Relaxed structures: CaGeTe2

In CaGeTe2, one Te atom in 14 was replaced by P, As or Sb. All runs used one cell of 28 atoms, in which the atoms and the lattice relaxed.

CaGeTe2 (R-3m), relaxed in r2SCAN+rVV10+SOC:
{"group": "R-3m", "cell": {"a": 4.348, "c": 21.597}, "sites": [["Ca", "3a", 0, 0, 0], ["Ge", "3b", 0, 0, 0.5], ["Te", "6c", 0, 0, 0.2446]]}

P substituting for Te in CaGeTe2 (R-3m), 1 in 14, relaxed in r2SCAN:
{"group": "R3", "cell": {"a": 11.44, "c": 21.763}, "sites": [["Ca", "3a", 0, 0, 0.0014], ["Ca", "9b", 0.0494, 0.2309, 0.6693], ["Ca", "9b", 0.1425, 0.7142, 0.9999], ["Ge", "3a", 0, 0, 0.5081], ["Ge", "9b", 0.0505, 0.2468, 0.1696], ["Ge", "9b", 0.1706, 0.7064, 0.4883], ["P", "3a", 0, 0, 0.7586], ["Te", "3a", 0, 0, 0.2454], ["Te", "9b", 0.0442, 0.2356, 0.9122], ["Te", "9b", 0.0499, 0.2435, 0.4216], ["Te", "9b", 0.1398, 0.7133, 0.7555], ["Te", "9b", 0.1488, 0.719, 0.2457]]}

P substituting for Te in CaGeTe2 (R-3m), 1 in 14, relaxed in PBEsol:
{"group": "R3", "cell": {"a": 11.235, "c": 21.549}, "sites": [["Ca", "3a", 0, 0, 0.0006], ["Ca", "9b", 0.0448, 0.2264, 0.67], ["Ca", "9b", 0.1422, 0.715, 0.9998], ["Ge", "3a", 0, 0, 0.5048], ["Ge", "9b", 0.052, 0.2445, 0.1689], ["Ge", "9b", 0.1664, 0.7056, 0.4903], ["P", "3a", 0, 0, 0.7588], ["Te", "3a", 0, 0, 0.2445], ["Te", "9b", 0.0426, 0.2362, 0.912], ["Te", "9b", 0.0495, 0.2401, 0.4224], ["Te", "9b", 0.142, 0.713, 0.2445], ["Te", "9b", 0.1424, 0.7152, 0.7559]]}

P substituting for Te in CaGeTe2 (R-3m), 1 in 14, relaxed in r2SCAN+rVV10+SOC:
{"group": "R3", "cell": {"a": 11.37, "c": 21.665}, "sites": [["Ca", "3a", 0, 0, 0.0009], ["Ca", "9b", 0.0481, 0.2297, 0.6696], ["Ca", "9b", 0.1424, 0.7146, 0.9998], ["Ge", "3a", 0, 0, 0.5068], ["Ge", "9b", 0.0511, 0.2456, 0.1694], ["Ge", "9b", 0.1694, 0.7061, 0.4889], ["P", "3a", 0, 0, 0.7586], ["Te", "3a", 0, 0, 0.2452], ["Te", "9b", 0.0439, 0.2362, 0.9122], ["Te", "9b", 0.0497, 0.2421, 0.4218], ["Te", "9b", 0.1411, 0.7139, 0.7557], ["Te", "9b", 0.1465, 0.7172, 0.2455]]}

As substituting for Te in CaGeTe2 (R-3m), 1 in 14, relaxed in r2SCAN:
{"group": "R3", "cell": {"a": 11.45, "c": 21.818}, "sites": [["As", "3a", 0, 0, 0.2442], ["Ca", "3a", 0, 0, 0.9988], ["Ca", "9b", 0.0475, 0.8095, 0.6667], ["Ca", "9b", 0.1489, 0.4322, 0.9984], ["Ge", "3a", 0, 0, 0.4926], ["Ge", "9b", 0.041, 0.8314, 0.1782], ["Ge", "9b", 0.1368, 0.4203, 0.4962], ["Te", "3a", 0, 0, 0.7547], ["Te", "9b", 0.0464, 0.8064, 0.911], ["Te", "9b", 0.0522, 0.8153, 0.4209], ["Te", "9b", 0.1405, 0.4234, 0.2445], ["Te", "9b", 0.1422, 0.4301, 0.7542]]}

As substituting for Te in CaGeTe2 (R-3m), 1 in 14, relaxed in PBEsol:
{"group": "R3", "cell": {"a": 11.252, "c": 21.597}, "sites": [["As", "3a", 0, 0, 0.7565], ["Ca", "3a", 0, 0, 0.0004], ["Ca", "9b", 0.0459, 0.2308, 0.6688], ["Ca", "9b", 0.1425, 0.7147, 0], ["Ge", "3a", 0, 0, 0.5042], ["Ge", "9b", 0.0514, 0.2434, 0.1691], ["Ge", "9b", 0.1615, 0.7075, 0.4914], ["Te", "3a", 0, 0, 0.2445], ["Te", "9b", 0.0442, 0.237, 0.912], ["Te", "9b", 0.0493, 0.24, 0.4228], ["Te", "9b", 0.1424, 0.7133, 0.2447], ["Te", "9b", 0.1426, 0.7147, 0.756]]}

As substituting for Te in CaGeTe2 (R-3m), 1 in 14, relaxed in r2SCAN+rVV10+SOC:
{"group": "R3", "cell": {"a": 11.382, "c": 21.708}, "sites": [["As", "3a", 0, 0, 0.2434], ["Ca", "3a", 0, 0, 0.9993], ["Ca", "9b", 0.0479, 0.8093, 0.6667], ["Ca", "9b", 0.1492, 0.434, 0.998], ["Ge", "3a", 0, 0, 0.4938], ["Ge", "9b", 0.0409, 0.8307, 0.1767], ["Ge", "9b", 0.1393, 0.4217, 0.4971], ["Te", "3a", 0, 0, 0.7549], ["Te", "9b", 0.047, 0.8079, 0.9109], ["Te", "9b", 0.0505, 0.813, 0.4211], ["Te", "9b", 0.1414, 0.4252, 0.2446], ["Te", "9b", 0.1417, 0.4298, 0.7544]]}

Sb substituting for Te in CaGeTe2 (R-3m), 1 in 14, relaxed in r2SCAN:
{"group": "R3", "cell": {"a": 11.501, "c": 21.893}, "sites": [["Ca", "3a", 0, 0, 0.9998], ["Ca", "9b", 0.047, 0.8096, 0.6663], ["Ca", "9b", 0.1419, 0.4231, 0.0008], ["Ge", "3a", 0, 0, 0.4945], ["Ge", "9b", 0.0424, 0.8175, 0.1758], ["Ge", "9b", 0.1379, 0.4221, 0.4958], ["Sb", "3a", 0, 0, 0.2446], ["Te", "3a", 0, 0, 0.7547], ["Te", "9b", 0.0462, 0.8074, 0.9109], ["Te", "9b", 0.0528, 0.8158, 0.4204], ["Te", "9b", 0.1416, 0.425, 0.244], ["Te", "9b", 0.1441, 0.4276, 0.7547]]}

Sb substituting for Te in CaGeTe2 (R-3m), 1 in 14, relaxed in PBEsol:
{"group": "R3", "cell": {"a": 11.311, "c": 21.661}, "sites": [["Ca", "3a", 0, 0, 0], ["Ca", "9b", 0.0472, 0.809, 0.6662], ["Ca", "9b", 0.1414, 0.4253, 0.0006], ["Ge", "3a", 0, 0, 0.4973], ["Ge", "9b", 0.0444, 0.8175, 0.1723], ["Ge", "9b", 0.1423, 0.4256, 0.4979], ["Sb", "3a", 0, 0, 0.2444], ["Te", "3a", 0, 0, 0.7553], ["Te", "9b", 0.0474, 0.8095, 0.9103], ["Te", "9b", 0.0486, 0.8111, 0.4213], ["Te", "9b", 0.1424, 0.4272, 0.2436], ["Te", "9b", 0.1435, 0.428, 0.7555]]}

Sb substituting for Te in CaGeTe2 (R-3m), 1 in 14, relaxed in r2SCAN+rVV10+SOC:
{"group": "R3", "cell": {"a": 11.433, "c": 21.782}, "sites": [["Ca", "3a", 0, 0, 0.9997], ["Ca", "9b", 0.0472, 0.8094, 0.6664], ["Ca", "9b", 0.1425, 0.4245, 0.0007], ["Ge", "3a", 0, 0, 0.4956], ["Ge", "9b", 0.0436, 0.8187, 0.1739], ["Ge", "9b", 0.1402, 0.4236, 0.4972], ["Sb", "3a", 0, 0, 0.2439], ["Te", "3a", 0, 0, 0.7549], ["Te", "9b", 0.0467, 0.8083, 0.9108], ["Te", "9b", 0.0519, 0.8146, 0.4206], ["Te", "9b", 0.1417, 0.426, 0.2442], ["Te", "9b", 0.1443, 0.4284, 0.755]]}
